Relaxed structures: HfTi3O8

In HfTi3O8, every Ti atom was replaced by Si, Zr or Sn. Each began in the structure of HfTi3O8, and the atoms and the lattice relaxed within its symmetry.

HfTi3O8 (P2), relaxed in PBE (VASP):
{"group": "P2", "cell": {"a": 4.671, "b": 5.63, "c": 5.009, "beta": 90.72}, "sites": [["Hf", "1a", 0, 0.1761, 0], ["O", "2e", 0.2286, 0.8773, 0.8298], ["O", "2e", 0.2342, 0.1158, 0.3459], ["O", "2e", 0.2641, 0.6209, 0.3245], ["O", "2e", 0.2875, 0.3923, 0.822], ["Ti", "1b", 0, 0.8145, 0.5], ["Ti", "1c", 0.5, 0.6723, 0], ["Ti", "1d", 0.5, 0.3246, 0.5]]}

HfSi3O8 (P2), relaxed in PBE (VASP):
{"group": "P2", "cell": {"a": 4.401, "b": 5.147, "c": 4.742, "beta": 94.2}, "sites": [["Hf", "1a", 0, 0.2034, 0], ["O", "2e", 0.2372, 0.1023, 0.3651], ["O", "2e", 0.2372, 0.8695, 0.8272], ["O", "2e", 0.248, 0.6046, 0.3173], ["O", "2e", 0.3182, 0.3971, 0.8038], ["Si", "1b", 0, 0.8381, 0.5], ["Si", "1c", 0.5, 0.6634, 0], ["Si", "1d", 0.5, 0.348, 0.5]]}

HfZr3O8 (P2), relaxed in PBE (VASP):
{"group": "P2", "cell": {"a": 4.971, "b": 5.797, "c": 5.27, "beta": 90.3}, "sites": [["Hf", "1a", 0, 0.8221, 0], ["O", "2e", 0.224, 0.8917, 0.6761], ["O", "2e", 0.224, 0.1052, 0.1728], ["O", "2e", 0.2726, 0.6078, 0.1716], ["O", "2e", 0.277, 0.3924, 0.6718], ["Zr", "1b", 0, 0.1813, 0.5], ["Zr", "1c", 0.5, 0.3193, 0], ["Zr", "1d", 0.5, 0.6831, 0.5]]}

HfSn3O8 (P2), relaxed in PBE (VASP):
{"group": "P2", "cell": {"a": 4.845, "b": 5.807, "c": 5.287, "beta": 90.65}, "sites": [["Hf", "1a", 0, 0.1763, 0], ["O", "2e", 0.2263, 0.8934, 0.831], ["O", "2e", 0.2273, 0.1067, 0.3276], ["O", "2e", 0.2663, 0.6042, 0.3255], ["O", "2e", 0.2762, 0.3902, 0.8288], ["Sn", "1b", 0, 0.8318, 0.5], ["Sn", "1c", 0.5, 0.6698, 0], ["Sn", "1d", 0.5, 0.3329, 0.5]]}

HfSn3O8 (P2), held on the lattice of HfTi3O8, relaxed in PBE (VASP):
{"group": "P2", "cell": {"a": 4.671, "b": 5.63, "c": 5.009, "beta": 90.72}, "sites": [["Hf", "1a", 0, 0.1918, 0], ["O", "2e", 0.2355, 0.9085, 0.8245], ["O", "2e", 0.2377, 0.09, 0.3213], ["O", "2e", 0.2527, 0.5876, 0.316], ["O", "2e", 0.271, 0.4062, 0.821], ["Sn", "1b", 0, 0.82, 0.5], ["Sn", "1c", 0.5, 0.6828, 0], ["Sn", "1d", 0.5, 0.3207, 0.5]]}
